B4AlP3As2 (R3m)

This crystal was built from In4AlP3As2 (R3m; itself made from InP by substitution) by replacing In by B.

How was it computed?
The geometry is from r2SCAN (our DFT code, 500 eV cutoff) under symmetry constraints. Single-point runs followed with the hybrid HSE06 (our DFT code). Values from PBEsol (our DFT code) follow a separate relaxation.

Computing times, on virtual CPUs of a shared AMD EPYC server
Method | k-points | One run
r2SCAN (our DFT code) | 10×10×10 | 2.4 min on 1 CPU
PBEsol (our DFT code) | 10×10×10 | 95 s on 1 CPU
SCAN+rVV10 (VASP) | 10×10×10 | not given
SCAN (VASP) | 10×10×10 | not given
HSE06 (our DFT code) | 5×5×5 | 58 s on 2 CPUs
One run is the wall time to compute the 10-atom cell from scratch, at fixed geometry with those k-points, plus any analysis of its bands, orbitals and charges, which differs between methods.

The formation energy's elemental references include orthorhombic P.

Where are the atoms?
{"space_group": "R3m (No. 160, hexagonal axes)", "abc_angstrom": [3.396, 3.396, 42.434], "angles": [90, 90, 120], "sites": [["Al", "3a", 0, 0, 0.0005], ["P", "3a", 0, 0, 0.0566], ["P", "3a", 0, 0, 0.8494], ["P", "3a", 0, 0, 0.6423], ["As", "3a", 0, 0, 0.4536], ["As", "3a", 0, 0, 0.2464], ["B", "3a", 0, 0, 0.4045], ["B", "3a", 0, 0, 0.8033], ["B", "3a", 0, 0, 0.1973], ["B", "3a", 0, 0, 0.596]]}

What is known of its stability?
At 0 K, PBEsol finds no imaginary vibration at the zone centre.

What does the calculation predict?
Band gap (eV): r2SCAN gives 0.37, HSE06 gives 0.80, PBEsol gives 0.00
Formation energy (eV/atom): r2SCAN gives −0.226, PBEsol gives −0.156
Volume per atom (Å³): r2SCAN gives 14.13, PBEsol gives 13.94
Bulk modulus (GPa): PBEsol gives 128

In r2SCAN the valence edge is mainly P p.